Relaxed structures: SrPd2As2

One point defect at a time was put into SrPd2As2: Pd-on-As antisite (5-fold site); Pd vacancy (4-fold site); Pd vacancy (5-fold site). The perfect cell has 30 atoms. Its lattice was held, and the atoms relaxed.

A neutral Pd-on-As antisite (5-fold site) in SrPd2As2 (P4/nmm), 30-atom cell, relaxed in PBE (VASP):
{"group": "Cmm2", "cell": {"a": 6.341, "b": 19.023, "c": 10.16}, "sites": [["As", "2b", 0, 0.5, 0.1132], ["As", "4c", 0.25, 0.25, 0.5021], ["As", "4e", 0, 0.1658, 0.1299], ["As", "4e", 0, 0.3252, 0.8627], ["As", "8f", 0.2472, 0.4185, 0.497], ["Pd", "2a", 0, 0, 0.62], ["Pd", "2a", 0, 0, 0.8951], ["Pd", "2b", 0, 0.5, 0.365], ["Pd", "4c", 0.25, 0.25, 0.9968], ["Pd", "4e", 0, 0.1656, 0.3791], ["Pd", "4e", 0, 0.3353, 0.6183], ["Pd", "8f", 0.2227, 0.403, 0.0072], ["Sr", "2a", 0, 0, 0.239], ["Sr", "2b", 0, 0.5, 0.7607], ["Sr", "4e", 0, 0.1616, 0.7493], ["Sr", "4e", 0, 0.3307, 0.2568]]}

A neutral Pd vacancy (4-fold site) in SrPd2As2 (P4/nmm), 30-atom cell, relaxed in PBE (VASP):
{"group": "C222", "cell": {"a": 6.341, "b": 19.023, "c": 10.16}, "sites": [["As", "2c", 0, 0.5, 0.5], ["As", "2d", 0, 0, 0.5], ["As", "4h", 0, 0.1661, 0.5], ["As", "4h", 0, 0.3349, 0.5], ["As", "4k", 0.25, 0.25, 0.1326], ["As", "8l", 0.243, 0.0861, 0.8737], ["Pd", "2a", 0, 0, 0], ["Pd", "4g", 0, 0.1703, 0], ["Pd", "4g", 0, 0.3316, 0], ["Pd", "4k", 0.25, 0.25, 0.38], ["Pd", "8l", 0.2481, 0.0829, 0.6252], ["Sr", "4k", 0.25, 0.25, 0.7482], ["Sr", "8l", 0.245, 0.4186, 0.2421]]}

A neutral Pd vacancy (5-fold site) in SrPd2As2 (P4/nmm), 30-atom cell, relaxed in PBE (VASP):
{"group": "Cmm2", "cell": {"a": 6.341, "b": 19.023, "c": 10.16}, "sites": [["As", "2a", 0, 0, 0.8808], ["As", "2b", 0, 0.5, 0.1249], ["As", "4c", 0.25, 0.25, 0.5001], ["As", "4e", 0, 0.1674, 0.1308], ["As", "4e", 0, 0.3311, 0.8682], ["As", "8f", 0.2467, 0.0788, 0.502], ["Pd", "2b", 0, 0.5, 0.3739], ["Pd", "4c", 0.25, 0.25, 0.9998], ["Pd", "4e", 0, 0.1648, 0.3813], ["Pd", "4e", 0, 0.3361, 0.6196], ["Pd", "8f", 0.2473, 0.4145, 0.9992], ["Sr", "2a", 0, 0, 0.2447], ["Sr", "2b", 0, 0.5, 0.7498], ["Sr", "4e", 0, 0.1648, 0.7459], ["Sr", "4e", 0, 0.3335, 0.2534]]}
